Relaxed structures: LaNbO4

Films of LaNbO4 were cut with (010) or (110) faces. Each has the bulk's composition, and bare surfaces. Indices refer to the conventional cell of the ordered crystal (Cmc21). The in-plane lattice was held at the bulk's, and all atoms relaxed.

LaNbO4 (Cmc21), relaxed in r2SCAN+D3(BJ):
{"group": "Cmc2_1", "cell": {"a": 3.943, "b": 14.535, "c": 5.666}, "sites": [["La", "4a", 0, 0.1689, 0.995], ["Nb", "4a", 0, 0.4144, 0.946], ["O", "4a", 0, 0.0854, 0.4049], ["O", "4a", 0, 0.2993, 0.7378], ["O", "4a", 0, 0.3373, 0.2099], ["O", "4a", 0, 0.4673, 0.5911]]}

The (010) surface of LaNbO4 (Cmc21), 14.6 Å film, relaxed in HSE06:
24
Lattice="5.6698 0 0 0 3.9251 0 0 0 26.1364" pbc="T T F"
O 1.294 0 6.632
O 4.186 0 7.077
La 0.047 1.963 7.384
Nb 2.62 0 8.026
O 2.369 1.963 8.134
O 0.556 0 9.037
O 3.34 0 9.843
O 5.081 1.963 10.623
Nb 5.287 0 10.689
O 1.102 0 11.829
La 2.722 1.963 11.876
O 4.109 0 12.33
O 1.274 1.963 13.806
La 5.557 0 14.26
O 3.937 1.963 14.307
Nb 2.452 1.963 15.448
O 2.246 0 15.514
O 0.505 1.963 16.293
O 3.391 1.963 17.1
O 5.204 0 18.002
Nb 5.455 1.963 18.111
La 2.882 0 18.752
O 1.351 1.963 19.059
O 4.129 1.963 19.504

The (010) surface of LaNbO4 (Cmc21), 14.6 Å film, relaxed in PBEsol:
24
Lattice="5.6287 0 0 0 3.9316 0 0 0 26.1364" pbc="T T F"
O 1.278 0 6.659
O 4.188 0 7.12
La 0.033 1.966 7.452
Nb 2.594 0 8.058
O 2.366 1.966 8.176
O 0.572 0 9.062
O 3.296 0 9.9
O 5.049 1.966 10.618
Nb 5.238 0 10.718
O 1.101 0 11.877
La 2.692 1.966 11.876
O 4.067 0 12.36
O 1.252 1.966 13.777
La 5.506 0 14.26
O 3.915 1.966 14.26
Nb 2.424 1.966 15.419
O 2.235 0 15.519
O 0.482 1.966 16.236
O 3.386 1.966 17.074
O 5.181 0 17.96
Nb 5.409 1.966 18.079
La 2.847 0 18.685
O 1.374 1.966 19.017
O 4.092 1.966 19.477

The (010) surface of LaNbO4 (Cmc21), 14.6 Å film, relaxed in r2SCAN:
24
Lattice="5.6826 0 0 0 3.9472 0 0 0 26.1364" pbc="T T F"
O 1.295 0 6.637
O 4.207 0 7.088
La 0.032 1.974 7.42
Nb 2.622 0 8.034
O 2.389 1.974 8.155
O 0.567 0 9.045
O 3.335 0 9.872
O 5.104 1.974 10.605
Nb 5.296 0 10.706
O 1.107 0 11.851
La 2.713 1.974 11.85
O 4.115 0 12.346
O 1.274 1.974 13.791
La 5.555 0 14.286
O 3.949 1.974 14.285
Nb 2.455 1.974 15.431
O 2.263 0 15.531
O 0.494 1.974 16.264
O 3.408 1.974 17.091
O 5.231 0 17.981
Nb 5.464 1.974 18.103
La 2.874 0 18.717
O 1.366 1.974 19.048
O 4.136 1.974 19.499

The (010) surface of LaNbO4 (Cmc21), 14.6 Å film, relaxed in r2SCAN+D3(BJ):
24
Lattice="5.6659 0 0 0 3.9425 0 0 0 26.1364" pbc="T T F"
O 1.293 0 6.661
O 4.198 0 7.115
La 0.022 1.971 7.459
Nb 2.609 0 8.057
O 2.387 1.971 8.191
O 0.57 0 9.064
O 3.321 0 9.901
O 5.096 1.971 10.607
Nb 5.28 0 10.726
La 2.7 1.971 11.84
O 1.108 0 11.867
O 4.104 0 12.357
O 1.271 1.971 13.779
La 5.533 0 14.296
O 3.941 1.971 14.269
Nb 2.447 1.971 15.41
O 2.263 0 15.529
O 0.488 1.971 16.236
O 3.403 1.971 17.073
O 5.22 0 17.946
Nb 5.442 1.971 18.08
La 2.855 0 18.677
O 1.365 1.971 19.021
O 4.126 1.971 19.476

The (110) surface of LaNbO4 (Cmc21), 7.6 Å film, relaxed in HSE06:
24
Lattice="5.6698 0 0 0 7.6002 0 0 0 19.932" pbc="T T F"
O 5.107 5.925 6.432
La 2.763 4.991 7.061
O 1.37 3.191 7.449
O 0.86 0.632 7.519
O 3.885 2.913 7.604
O 3.517 0.105 7.732
Nb 5.342 6.858 7.939
Nb 2.488 1.713 8.044
O 1.131 5.724 8.673
O 4.103 5.404 8.868
La 5.534 3.577 9.248
O 2.281 1.887 9.834
O 5.116 0.176 10.098
La 2.699 6.086 10.684
O 1.268 4.259 11.064
O 3.966 3.94 11.259
Nb 5.323 0.351 11.888
Nb 2.507 2.805 11.993
O 0.682 1.958 12.2
O 1.05 6.75 12.328
O 3.695 1.431 12.413
O 4.205 6.472 12.483
La 5.598 4.672 12.871
O 2.272 3.738 13.5

The (110) surface of LaNbO4 (Cmc21), 7.6 Å film, relaxed in PBEsol:
24
Lattice="5.6287 0 0 0 7.5462 0 0 0 19.932" pbc="T T F"
O 5.043 5.836 6.432
La 2.768 4.938 7.063
O 0.839 0.626 7.492
O 1.357 3.161 7.469
O 3.887 2.851 7.607
O 3.439 0.021 7.768
Nb 5.309 6.78 7.953
Nb 2.472 1.679 8.063
O 1.145 5.668 8.676
O 4.087 5.312 8.888
La 5.509 3.503 9.292
O 2.247 1.866 9.872
O 5.062 0.182 10.061
La 2.695 6.092 10.64
O 1.272 4.283 11.044
O 3.959 3.926 11.256
Nb 5.286 0.369 11.869
Nb 2.495 2.814 11.979
O 0.624 2.027 12.164
O 1.073 6.743 12.325
O 3.653 1.422 12.44
O 4.171 6.434 12.463
La 5.583 4.657 12.869
O 2.228 3.759 13.5

The (110) surface of LaNbO4 (Cmc21), 7.6 Å film, relaxed in r2SCAN:
24
Lattice="5.6826 0 0 0 7.5807 0 0 0 19.932" pbc="T T F"
O 5.125 5.877 6.421
La 2.782 4.974 7.052
O 0.836 0.643 7.499
O 1.382 3.182 7.468
O 3.911 2.856 7.6
O 3.476 0.03 7.739
Nb 5.361 6.818 7.942
Nb 2.494 1.679 8.05
O 1.146 5.718 8.673
O 4.128 5.352 8.881
La 5.549 3.505 9.282
O 2.277 1.839 9.86
O 5.119 0.219 10.072
La 2.708 6.133 10.65
O 1.286 4.286 11.052
O 3.987 3.921 11.259
Nb 5.335 0.379 11.882
Nb 2.52 2.82 11.99
O 0.635 2.028 12.193
O 1.07 6.782 12.332
O 3.677 1.415 12.433
O 4.224 6.457 12.464
La 5.623 4.665 12.881
O 2.284 3.761 13.511

The (110) surface of LaNbO4 (Cmc21), 7.6 Å film, relaxed in r2SCAN+D3(BJ):
24
Lattice="5.6659 0 0 0 7.5304 0 0 0 19.932" pbc="T T F"
O 5.124 5.819 6.421
La 2.774 4.941 7.047
O 0.827 0.641 7.487
O 1.378 3.16 7.48
O 3.906 2.82 7.599
O 3.45 0 7.732
Nb 5.347 6.762 7.942
Nb 2.485 1.657 8.054
O 1.147 5.681 8.679
O 4.12 5.304 8.885
La 5.531 3.455 9.3
O 2.266 1.801 9.869
O 5.099 0.243 10.063
La 2.698 6.12 10.633
O 1.287 4.27 11.047
O 3.98 3.893 11.253
Nb 5.318 0.387 11.878
Nb 2.514 2.812 11.99
O 0.617 2.044 12.2
O 1.073 6.755 12.333
O 3.66 1.403 12.445
O 4.211 6.415 12.452
La 5.607 4.634 12.885
O 2.291 3.756 13.511
